Relaxed structures: Cs5CuSb2

One point defect at a time was put into Cs5CuSb2: Sb-on-Cu antisite; Sb vacancy. The perfect cell has 32 atoms. Its lattice was held, and the atoms relaxed.

A neutral Sb-on-Cu antisite in Cs5CuSb2 (R-3m), 32-atom cell, relaxed in HSE06:
32
Lattice="-6.5005 -3.7531 9.9422 6.5005 -3.7531 9.9422 0 7.5062 9.9422" pbc="T T T"
Cs -0.526 0.303 4.051
Sb 2.542 -1.463 4.661
Cu -3.307 -1.859 5.171
Cu -0.046 3.79 5.155
Sb 3.663 -2.107 7.251
Sb -3.224 -1.827 7.69
Sb -0.034 3.714 7.674
Cs 0.336 -0.188 8.115
Cs -2.631 1.519 9.854
Cs -0.085 -3.669 10.284
Cs 3.153 1.883 10.321
Cs 3.338 -1.945 11.283
Cs 0.109 4.037 11.733
Cs -3.447 -2.111 11.752
Sb 0.049 -0.033 12.157
Cs -3.185 1.825 13.966
Cs -0.232 -3.733 14.371
Cs 3.113 2.074 14.396
Cu -0.028 0.018 14.662
Cs 3.065 -1.764 15.724
Cs -3.331 -1.731 16.022
Cs -0.188 3.761 15.989
Sb -0.008 0.019 17.178
Cs -3.16 1.817 18.337
Cs 0.096 -3.602 18.606
Cs 3.174 1.729 18.619
Cs 0.363 -0.206 20.941
Sb -2.65 1.529 22.144
Sb -0.113 -3.629 22.514
Sb 3.095 1.891 22.529
Cs 0.019 -0.012 24.957
Cs 0.078 -0.032 29.045

A neutral Sb-on-Cu antisite in Cs5CuSb2 (R-3m), 32-atom cell, relaxed in PBEsol:
32
Lattice="-6.3478 -3.6649 9.7084 6.3478 -3.6649 9.7084 0 7.3298 9.7084" pbc="T T T"
Cs -0.516 0.297 3.983
Sb 2.494 -1.435 4.534
Cu -0.039 3.693 5.044
Cu -3.223 -1.816 5.061
Sb 3.576 -2.057 7.134
Sb -3.164 -1.772 7.54
Sb -0.05 3.635 7.523
Cs 0.308 -0.172 7.925
Cs -2.622 1.519 9.635
Cs -0.074 -3.596 9.968
Cs 3.099 1.834 10.008
Cs 3.26 -1.904 10.998
Cs -3.329 -2.056 11.5
Cs 0.125 3.907 11.476
Sb 0.051 -0.032 11.832
Cs -3.124 1.784 13.669
Cs -0.193 -3.634 14.035
Cs 3.043 1.994 14.059
Cu -0.046 0.027 14.298
Cs 2.996 -1.72 15.339
Cs -3.263 -1.679 15.627
Cs -0.206 3.676 15.583
Sb -0.014 0.024 16.775
Cs -3.106 1.785 17.868
Cs 0.082 -3.512 18.179
Cs 3.09 1.7 18.194
Cs 0.386 -0.22 20.428
Sb -2.557 1.478 21.561
Sb -0.11 -3.549 21.976
Sb 3.032 1.84 21.993
Cs 0.019 -0.013 24.398
Cs 0.079 -0.03 28.492

A neutral Sb-on-Cu antisite in Cs5CuSb2 (R-3m), 32-atom cell, relaxed in r2SCAN:
32
Lattice="-6.4743 -3.738 9.8604 6.4743 -3.738 9.8604 0 7.4759 9.8604" pbc="T T T"
Cs -0.531 0.305 4.066
Sb 2.538 -1.463 4.612
Cu -3.286 -1.854 5.116
Cu -0.039 3.769 5.106
Sb 3.632 -2.093 7.231
Sb -3.237 -1.811 7.61
Sb -0.054 3.714 7.6
Cs 0.305 -0.172 8.041
Cs -2.677 1.549 9.789
Cs -0.061 -3.666 10.142
Cs 3.161 1.868 10.166
Cs 3.326 -1.933 11.183
Cs -3.389 -2.104 11.667
Cs 0.133 3.985 11.653
Sb 0.051 -0.03 12.057
Cs -3.179 1.824 13.905
Cs -0.202 -3.718 14.286
Cs 3.115 2.038 14.298
Cu -0.042 0.025 14.537
Cs 3.048 -1.756 15.551
Cs -3.334 -1.7 15.835
Cs -0.208 3.741 15.812
Sb -0.017 0.017 17.029
Cs -3.167 1.823 18.157
Cs 0.087 -3.588 18.461
Cs 3.154 1.728 18.469
Cs 0.377 -0.215 20.762
Sb -2.625 1.516 21.93
Sb -0.09 -3.631 22.327
Sb 3.105 1.878 22.337
Cs 0.034 -0.021 24.795
Cs 0.071 -0.032 28.944

A neutral Sb vacancy in Cs5CuSb2 (R-3m), 32-atom cell, spin-polarized, relaxed in HSE06:
{"group": "R3m", "cell": {"a": 13.001, "c": 29.827}, "sites": [["Cs", "3a", 0, 0, 0.2298], ["Cs", "3a", 0, 0, 0.3677], ["Cs", "3a", 0, 0, 0.5076], ["Cs", "3a", 0, 0, 0.6389], ["Cs", "3a", 0, 0, 0.7748], ["Cs", "9b", 0.0006, 0.5003, 0.3606], ["Cs", "9b", 0.1692, 0.3384, 0.9745], ["Cs", "9b", 0.1711, 0.3422, 0.1167], ["Cs", "9b", 0.1767, 0.3533, 0.5478], ["Cs", "9b", 0.1832, 0.3665, 0.8291], ["Cu", "3a", 0, 0, 0.0071], ["Cu", "9b", 0.0011, 0.5006, 0.9978], ["Sb", "3a", 0, 0, 0.0935], ["Sb", "9b", 0.0018, 0.5009, 0.0821], ["Sb", "9b", 0.1699, 0.3397, 0.2467]]}

A neutral Sb vacancy in Cs5CuSb2 (R-3m), 32-atom cell, spin-polarized, relaxed in PBEsol (doubtful):
{"group": "R3m", "cell": {"a": 12.696, "c": 29.125}, "sites": [["Cs", "3a", 0, 0, 0.2269], ["Cs", "3a", 0, 0, 0.368], ["Cs", "3a", 0, 0, 0.5097], ["Cs", "3a", 0, 0, 0.644], ["Cs", "3a", 0, 0, 0.7855], ["Cs", "9b", 0.0024, 0.5012, 0.3574], ["Cs", "9b", 0.1695, 0.339, 0.9755], ["Cs", "9b", 0.1711, 0.3422, 0.1165], ["Cs", "9b", 0.1755, 0.351, 0.5495], ["Cs", "9b", 0.1817, 0.3635, 0.8259], ["Cu", "3a", 0, 0, 0.9969], ["Cu", "9b", 0.002, 0.501, 0.9995], ["Sb", "3a", 0, 0, 0.0841], ["Sb", "9b", 0.1691, 0.3382, 0.4181], ["Sb", "9b", 0.1699, 0.3398, 0.2476]]}

A neutral Sb vacancy in Cs5CuSb2 (R-3m), 32-atom cell, spin-polarized, relaxed in r2SCAN:
{"group": "R3m", "cell": {"a": 12.949, "c": 29.581}, "sites": [["Cs", "3a", 0, 0, 0.2286], ["Cs", "3a", 0, 0, 0.3657], ["Cs", "3a", 0, 0, 0.5081], ["Cs", "3a", 0, 0, 0.6407], ["Cs", "3a", 0, 0, 0.7747], ["Cs", "9b", 0.001, 0.5005, 0.3575], ["Cs", "9b", 0.1687, 0.3374, 0.9766], ["Cs", "9b", 0.1709, 0.3419, 0.1174], ["Cs", "9b", 0.1786, 0.3571, 0.5489], ["Cs", "9b", 0.181, 0.3621, 0.8275], ["Cu", "3a", 0, 0, 0.005], ["Cu", "9b", 0.0017, 0.5009, 0.9986], ["Sb", "3a", 0, 0, 0.0911], ["Sb", "9b", 0.0015, 0.5007, 0.0828], ["Sb", "9b", 0.1702, 0.3403, 0.2477]]}
